Relaxed structures: Mg3Te2S

Biaxial strain was applied to Mg3Te2S in the (001) plane. Positive strain is tensile. Indices refer to the conventional cell of the ordered crystal (Cc). The atoms and the rest of the lattice relaxed, so that the only stress is the imposed one.

Mg3Te2S (Cc), relaxed in LDA (VASP):
{"group": "Cc", "cell": {"a": 7.477, "b": 12.995, "c": 7.443, "beta": 109.06}, "sites": [["Mg", "4a", 0.2207, 0.4155, 0.9867], ["Mg", "4a", 0.259, 0.2326, 0.4865], ["Mg", "4a", 0.2686, 0.0676, 0.0247], ["S", "4a", 0.3751, 0.0776, 0.3748], ["Te", "4a", 0.3735, 0.2432, 0.876], ["Te", "4a", 0.3781, 0.4152, 0.3763]]}

Mg3Te2S (Cc), -1.5% biaxial strain in the (001) plane, relaxed in r2SCAN (our DFT code):
{"group": "Cc", "cell": {"a": 7.462, "b": 12.957, "c": 7.606, "beta": 108.64}, "sites": [["Mg", "4a", 0.2215, 0.4156, 0.9892], ["Mg", "4a", 0.2594, 0.2333, 0.4887], ["Mg", "4a", 0.2698, 0.0678, 0.0276], ["S", "4a", 0.3744, 0.0778, 0.374], ["Te", "4a", 0.3721, 0.2433, 0.8726], ["Te", "4a", 0.3778, 0.4156, 0.373]]}

Mg3Te2S (Cc), -1.5% biaxial strain in the (001) plane, relaxed in PBEsol (our DFT code):
{"group": "Cc", "cell": {"a": 7.43, "b": 12.916, "c": 7.58, "beta": 108.51}, "sites": [["Mg", "4a", 0.2299, 0.0674, 0.9712], ["Mg", "4a", 0.241, 0.2332, 0.5117], ["Mg", "4a", 0.2784, 0.4155, 0.0109], ["S", "4a", 0.1257, 0.0776, 0.6261], ["Te", "4a", 0.1215, 0.4155, 0.6273], ["Te", "4a", 0.1285, 0.2428, 0.1277]]}

Mg3Te2S (Cc), -1.5% biaxial strain in the (001) plane, relaxed in LDA (VASP):
{"group": "Cc", "cell": {"a": 7.365, "b": 12.8, "c": 7.516, "beta": 108.53}, "sites": [["Mg", "4a", 0.2299, 0.0674, 0.971], ["Mg", "4a", 0.2408, 0.233, 0.5116], ["Mg", "4a", 0.2785, 0.4155, 0.0111], ["S", "4a", 0.1258, 0.0774, 0.6262], ["Te", "4a", 0.1215, 0.4154, 0.6274], ["Te", "4a", 0.1285, 0.2427, 0.1277]]}

Mg3Te2S (Cc), -0.75% biaxial strain in the (001) plane, relaxed in r2SCAN (our DFT code):
{"group": "Cc", "cell": {"a": 7.519, "b": 13.056, "c": 7.574, "beta": 108.89}, "sites": [["Mg", "4a", 0.2211, 0.4156, 0.9882], ["Mg", "4a", 0.2593, 0.2331, 0.4878], ["Mg", "4a", 0.2691, 0.0679, 0.0257], ["S", "4a", 0.3748, 0.0778, 0.3745], ["Te", "4a", 0.373, 0.2435, 0.8742], ["Te", "4a", 0.3777, 0.4155, 0.3746]]}

Mg3Te2S (Cc), -0.75% biaxial strain in the (001) plane, relaxed in PBEsol (our DFT code):
{"group": "Cc", "cell": {"a": 7.487, "b": 13.014, "c": 7.544, "beta": 108.78}, "sites": [["Mg", "4a", 0.2212, 0.4155, 0.988], ["Mg", "4a", 0.259, 0.2329, 0.4875], ["Mg", "4a", 0.2694, 0.0675, 0.0266], ["S", "4a", 0.3747, 0.0776, 0.3744], ["Te", "4a", 0.3725, 0.2431, 0.8741], ["Te", "4a", 0.3782, 0.4154, 0.3745]]}

Mg3Te2S (Cc), -0.75% biaxial strain in the (001) plane, relaxed in LDA (VASP):
{"group": "Cc", "cell": {"a": 7.421, "b": 12.898, "c": 7.479, "beta": 108.8}, "sites": [["Mg", "4a", 0.2307, 0.0675, 0.9731], ["Mg", "4a", 0.2409, 0.2328, 0.5125], ["Mg", "4a", 0.2789, 0.4155, 0.0122], ["S", "4a", 0.1253, 0.0775, 0.6257], ["Te", "4a", 0.1217, 0.4153, 0.6256], ["Te", "4a", 0.1275, 0.243, 0.1259]]}

Mg3Te2S (Cc), +0.75% biaxial strain in the (001) plane, relaxed in r2SCAN (our DFT code):
{"group": "Cc", "cell": {"a": 7.633, "b": 13.253, "c": 7.51, "beta": 109.38}, "sites": [["Mg", "4a", 0.2321, 0.068, 0.9778], ["Mg", "4a", 0.241, 0.2328, 0.514], ["Mg", "4a", 0.2796, 0.4156, 0.0138], ["S", "4a", 0.1245, 0.0779, 0.6244], ["Te", "4a", 0.1224, 0.4153, 0.6223], ["Te", "4a", 0.1253, 0.2438, 0.1226]]}

Mg3Te2S (Cc), +0.75% biaxial strain in the (001) plane, relaxed in PBEsol (our DFT code):
{"group": "Cc", "cell": {"a": 7.6, "b": 13.211, "c": 7.472, "beta": 109.31}, "sites": [["Mg", "4a", 0.2321, 0.0678, 0.9775], ["Mg", "4a", 0.2412, 0.2325, 0.5144], ["Mg", "4a", 0.2797, 0.4156, 0.0142], ["S", "4a", 0.1245, 0.0777, 0.6245], ["Te", "4a", 0.122, 0.4151, 0.622], ["Te", "4a", 0.1255, 0.2436, 0.1223]]}

Mg3Te2S (Cc), +0.75% biaxial strain in the (001) plane, relaxed in LDA (VASP):
{"group": "Cc", "cell": {"a": 7.534, "b": 13.093, "c": 7.406, "beta": 109.33}, "sites": [["Mg", "4a", 0.2202, 0.4155, 0.9856], ["Mg", "4a", 0.2588, 0.2324, 0.4855], ["Mg", "4a", 0.2679, 0.0677, 0.0227], ["S", "4a", 0.3755, 0.0776, 0.3754], ["Te", "4a", 0.3745, 0.2434, 0.8778], ["Te", "4a", 0.378, 0.4151, 0.378]]}

Mg3Te2S (Cc), +1.5% biaxial strain in the (001) plane, relaxed in r2SCAN (our DFT code):
{"group": "Cc", "cell": {"a": 7.689, "b": 13.352, "c": 7.479, "beta": 109.63}, "sites": [["Mg", "4a", 0.2327, 0.0681, 0.9795], ["Mg", "4a", 0.2412, 0.2327, 0.5149], ["Mg", "4a", 0.28, 0.4156, 0.0148], ["S", "4a", 0.1241, 0.0779, 0.6239], ["Te", "4a", 0.1225, 0.4153, 0.6208], ["Te", "4a", 0.1245, 0.2439, 0.1211]]}

Mg3Te2S (Cc), +1.5% biaxial strain in the (001) plane, relaxed in PBEsol (our DFT code):
{"group": "Cc", "cell": {"a": 7.657, "b": 13.31, "c": 7.436, "beta": 109.58}, "sites": [["Mg", "4a", 0.2327, 0.0679, 0.9795], ["Mg", "4a", 0.2414, 0.2324, 0.5154], ["Mg", "4a", 0.2801, 0.4156, 0.0153], ["S", "4a", 0.1241, 0.0778, 0.6239], ["Te", "4a", 0.1221, 0.415, 0.6203], ["Te", "4a", 0.1246, 0.2438, 0.1206]]}

Mg3Te2S (Cc), +1.5% biaxial strain in the (001) plane, relaxed in LDA (VASP):
{"group": "Cc", "cell": {"a": 7.59, "b": 13.19, "c": 7.37, "beta": 109.6}, "sites": [["Mg", "4a", 0.2198, 0.4155, 0.9844], ["Mg", "4a", 0.2587, 0.2322, 0.4845], ["Mg", "4a", 0.2672, 0.0678, 0.0207], ["S", "4a", 0.3759, 0.0777, 0.3761], ["Te", "4a", 0.3755, 0.2436, 0.8795], ["Te", "4a", 0.378, 0.415, 0.3798]]}

Mg3Te2S (Cc), +1.5% biaxial strain in the (001) plane, other dimensions held, relaxed in r2SCAN (our DFT code):
{"group": "Cc", "cell": {"a": 7.689, "b": 13.352, "c": 7.554, "beta": 109.4}, "sites": [["Mg", "4a", 0.2321, 0.0682, 0.9783], ["Mg", "4a", 0.241, 0.2328, 0.5138], ["Mg", "4a", 0.2797, 0.4157, 0.0137], ["S", "4a", 0.1244, 0.078, 0.6243], ["Te", "4a", 0.1227, 0.4153, 0.6223], ["Te", "4a", 0.1251, 0.244, 0.1225]]}

Mg3Te2S (Cc), +1.5% biaxial strain in the (001) plane, other dimensions held, relaxed in PBEsol (our DFT code):
{"group": "Cc", "cell": {"a": 7.657, "b": 13.31, "c": 7.52, "beta": 109.31}, "sites": [["Mg", "4a", 0.2202, 0.4158, 0.986], ["Mg", "4a", 0.2589, 0.2326, 0.4858], ["Mg", "4a", 0.268, 0.068, 0.022], ["S", "4a", 0.3755, 0.0777, 0.3755], ["Te", "4a", 0.3747, 0.2439, 0.8777], ["Te", "4a", 0.3777, 0.4151, 0.3779]]}

Mg3Te2S (Cc), +1.5% biaxial strain in the (001) plane, other dimensions held, relaxed in LDA (VASP):
{"group": "Cc", "cell": {"a": 7.59, "b": 13.19, "c": 7.455, "beta": 109.33}, "sites": [["Mg", "4a", 0.2201, 0.4157, 0.9858], ["Mg", "4a", 0.259, 0.2324, 0.4858], ["Mg", "4a", 0.2679, 0.0679, 0.0222], ["S", "4a", 0.3755, 0.0777, 0.3755], ["Te", "4a", 0.3747, 0.2437, 0.8778], ["Te", "4a", 0.3778, 0.4151, 0.378]]}
